W2TiHf2N5 (Imm2)

This crystal was built from Cr2TiHf2N5 (Imm2; itself made from HfN by substitution) by replacing Cr by W.

Method
The geometry is from r2SCAN (VASP, 520 eV cutoff) under symmetry constraints. Values from the machine-learned potential SevenNet-0 follow a separate relaxation.

Computing times, on virtual CPUs of a shared Intel Xeon server
Method | k-points | One run
r2SCAN (VASP) | 11×11×11 | not given
r2SCAN (GPAW) | 11×11×11 | 83 min on 8 CPUs
v2-sregTM (VASP) | 11×11×11 | not given
SevenNet-0 | n/a | under 1 s on 1 CPU
PBEsol+DMFT (w2dynamics) | 12×12×12 | not given
One run is the wall time to compute the 10-atom cell from scratch, at fixed geometry with those k-points, plus any analysis of its bands, orbitals and charges, which differs between methods. DMFT's k-points and times are for primitive cells, which can have fewer atoms, and one run covers its bands and all the iterations of its loop.

A machine-learned potential finds that this structure, once disturbed, distorts and gains at least 57 meV per atom. The density of states is a broadened average over interpolated bands, and can be 20% or more from the value at the Fermi level itself.

Structure
{"space_group": "Imm2 (No. 44)", "abc_angstrom": [3.093, 4.333, 15.877], "angles": [90, 90, 90], "sites": [["N", "2b", 0.5, 0, 0.287], ["N", "2b", 0.5, 0, 0.096], ["N", "2b", 0, 0.5, 0.4066], ["N", "2b", 0, 0.5, 0.2084], ["N", "2b", 0, 0.5, 0.0008], ["Ti", "2a", 0, 0, 0.6092], ["W", "2a", 0, 0, 0.8107], ["W", "2a", 0, 0, 0.1867], ["Hf", "2a", 0, 0, 0.0028], ["Hf", "2a", 0, 0, 0.3919]]}

Properties
Property | r2SCAN | SevenNet-0
Formation energy (eV/atom) | −1.168 | −1.044
Volume per atom (Å³) | 10.64 | 10.73
Density of states within 0.4 eV of E_F (states/eV per atom) | 0.33 | n/a

It has no band gap in r2SCAN, and the states at the Fermi level are mainly W d and Ti d. Dynamical mean-field theory (PBEsol+DMFT in w2dynamics; U = 4.6 eV and J = 0.57 eV on Ti d; a static U of 6 eV on N p) describes the paramagnet at 600 K. Such results depend on U and J, and some true Mott insulators stay metals. The paramagnet is a Fermi liquid. It has a mass enhancement of 1.0 and no large unscreened d moment.

Stability
At 0 K, SevenNet-0 finds it unstable, with imaginary vibration at the zone centre (down to 121i cm⁻¹).